Relaxed structures: NaTiSi2O6

One point defect at a time was put into NaTiSi2O6: O vacancy (site 2 of 3); Ti vacancy. The perfect cell has 40 atoms. Its lattice was held, and the atoms relaxed.

NaTiSi2O6 (C2/c), spin-polarized, relaxed in PBE (VASP):
{"group": "C2/c", "cell": {"a": 9.932, "b": 8.833, "c": 5.311, "beta": 106.16}, "sites": [["Na", "4e", 0, 0.1946, 0.75], ["O", "8f", 0.1199, 0.4137, 0.6502], ["O", "8f", 0.135, 0.2571, 0.1917], ["O", "8f", 0.1492, 0.0093, 0.4872], ["Si", "8f", 0.2077, 0.0931, 0.2591], ["Ti", "4e", 0, 0.4113, 0.25]]}

A neutral O vacancy (site 2 of 3) in NaTiSi2O6 (C2/c), 40-atom cell, spin-polarized, relaxed in PBE (VASP):
39
Lattice="3.9232 -0.4844 -6.486 3.927 -6.5017 -0.0198 -6.6955 -6.498 -0.0101" pbc="T T T"
O 1.385 -8.876 -6.297
O 2.805 -2.4 -6.293
Ti 0.514 -10.772 -5.895
Ti 1.784 -4.217 -5.855
O 6.558 -6.155 -5.819
O 1.206 -6.135 -5.762
O -1.271 -9.932 -5.164
Si 1.407 -7.641 -5.198
Si 2.784 -1.154 -5.206
Na 4.492 -5.647 -4.57
Na -0.8 -5.646 -4.508
O 2.795 -7.771 -4.317
O -2.526 -7.733 -4.296
Si 4.087 -8.911 -4.153
O 0.126 -7.868 -4.153
O 1.505 -1.36 -4.179
O 1.196 -10.747 -4.04
Si -1.255 -8.773 -3.995
O 2.52 -4.233 -4.028
O -1.407 -9.238 -2.455
Si -2.891 -4.712 -2.479
Si 2.408 -4.725 -2.495
O 0.011 -2.752 -2.509
O -0.326 -12.138 -2.344
O 1.051 -5.647 -2.311
O -1.611 -5.737 -2.208
O 3.71 -5.725 -2.245
Na -3.377 -7.897 -2.016
Na 1.949 -7.922 -2.042
Si -1.622 -12.317 -1.326
O 1.021 -10.052 -1.331
Si -0.243 -5.802 -1.276
O 2.424 -3.567 -1.324
O -5.405 -7.331 -0.731
O -0.086 -7.293 -0.664
Ti -0.719 -9.168 -0.55
Ti 0.675 -2.677 -0.647
O -1.621 -11.082 -0.236
O -0.268 -4.516 -0.245

A neutral Ti vacancy in NaTiSi2O6 (C2/c), 40-atom cell, spin-polarized, relaxed in PBE (VASP):
{"group": "C2", "cell": {"a": 12.359, "b": 8.833, "c": 9.932, "beta": 124.36}, "sites": [["Na", "2a", 0, 0.4194, 0], ["Na", "2b", 0, 0.9378, 0.5], ["Na", "4c", 0.1909, 0.3351, 0.6875], ["O", "4c", 0.0091, 0.3842, 0.6913], ["O", "4c", 0.0173, 0.8784, 0.1521], ["O", "4c", 0.0629, 0.7246, 0.6815], ["O", "4c", 0.064, 0.1854, 0.1662], ["O", "4c", 0.1183, 0.127, 0.4676], ["O", "4c", 0.1198, 0.627, 0.97], ["O", "4c", 0.1251, 0.112, 0.7823], ["O", "4c", 0.134, 0.6305, 0.2846], ["O", "4c", 0.196, 0.0403, 0.0802], ["O", "4c", 0.207, 0.5555, 0.5892], ["O", "4c", 0.222, 0.3664, 0.0909], ["O", "4c", 0.2298, 0.8702, 0.5944], ["Si", "4c", 0.0099, 0.7116, 0.7987], ["Si", "4c", 0.0128, 0.2128, 0.2887], ["Si", "4c", 0.2389, 0.5369, 0.4522], ["Si", "4c", 0.2428, 0.0294, 0.9522], ["Ti", "2a", 0, 0.0144, 0], ["Ti", "4c", 0.2354, 0.7189, 0.7344]]}
